Relaxed structures: Ag

Films of Ag with (100) faces were cut to different thicknesses. Each has the bulk's composition, and bare surfaces. The in-plane lattice was held at the bulk's, and all atoms relaxed.

The (100) surface of Ag (C2/m), 5.9 Å film, relaxed in PBE (VASP):
4
Lattice="2.9095 0 0 0 4.1736 0 0 0 17.4043" pbc="T T F"
Ag 0.031 2.087 6.605
Ag 1.486 0 7.891
Ag 0.031 2.087 9.514
Ag 1.486 0 10.799

The (100) surface of Ag (C2/m), 7.3 Å film, relaxed in PBE (VASP):
5
Lattice="2.9095 0 0 0 4.1736 0 0 0 18.8724" pbc="T T F"
Ag 0.035 2.087 6.583
Ag 1.491 0 7.931
Ag 0.037 2.087 9.436
Ag 1.493 0 10.941
Ag 0.039 2.087 12.29

The (100) surface of Ag (C2/m), 8.8 Å film, relaxed in PBE (VASP):
6
Lattice="2.9095 0 0 0 4.1736 0 0 0 20.3405" pbc="T T F"
Ag 0.036 2.087 6.61
Ag 1.492 0 7.933
Ag 0.042 2.087 9.469
Ag 1.5 0 10.872
Ag 0.049 2.087 12.408
Ag 1.505 0 13.73

The (100) surface of Ag (C2/m), 10.3 Å film, relaxed in PBE (VASP):
7
Lattice="2.9095 0 0 0 4.1736 0 0 0 21.8086" pbc="T T F"
Ag 0.04 2.087 6.596
Ag 1.497 0 7.94
Ag 0.046 2.087 9.456
Ag 1.504 0 10.904
Ag 0.053 2.087 12.353
Ag 1.512 0 13.868
Ag 0.059 2.087 15.213
